Relaxed structures: FeSe

The crystal structure of FeSe was changed from P4/nmm to P63/mmc, wurtzite or rocksalt. The composition was held, and the atoms and the lattice relaxed within each structure's symmetry.

FeSe (Fm-3m), spin-polarized, not the ground state, unstable to distortion according to a learned potential, relaxed in rev-vdW-DF2 (VASP):
{"group": "Fm-3m", "cell": {"a": 5.078}, "sites": [["Fe", "4a", 0, 0, 0], ["Se", "4b", 0, 0, 0.5]]}
